Relaxed structures: TaMnAl10

One point defect at a time was put into TaMnAl10: Al vacancy (site 2 of 5); Al vacancy (site 4 of 5). The perfect cell has 36 atoms. Its lattice was held, and the atoms relaxed.

A neutral Al vacancy (site 2 of 5) in TaMnAl10 (P312), 36-atom cell, spin-polarized, relaxed in PBEsol (VASP):
{"group": "R32", "cell": {"a": 8.444, "c": 26.33}, "sites": [["Al", "3b", 0, 0, 0.5], ["Al", "6c", 0, 0, 0.1651], ["Al", "6c", 0, 0, 0.333], ["Al", "9d", 0, 0.6721, 0], ["Al", "9e", 0, 0.3366, 0.5], ["Al", "18f", 0.1018, 0.2188, 0.9224], ["Al", "18f", 0.1072, 0.2254, 0.5854], ["Al", "18f", 0.1081, 0.5518, 0.9181], ["Mn", "9d", 0, 0.3542, 0], ["Ta", "9e", 0, 0.6668, 0.5]]}

A neutral Al vacancy (site 4 of 5) in TaMnAl10 (P312), 36-atom cell, relaxed in PBEsol (VASP):
{"group": "R32", "cell": {"a": 8.444, "c": 26.33}, "sites": [["Al", "6c", 0, 0, 0.3329], ["Al", "9d", 0, 0.3277, 0], ["Al", "9e", 0, 0.3361, 0.5], ["Al", "9e", 0, 0.6648, 0.5], ["Al", "18f", 0.1012, 0.8809, 0.9225], ["Al", "18f", 0.1069, 0.8819, 0.5855], ["Al", "18f", 0.1086, 0.5563, 0.9181], ["Mn", "9d", 0, 0.645, 0], ["Ta", "3b", 0, 0, 0.5], ["Ta", "6c", 0, 0, 0.1648]]}
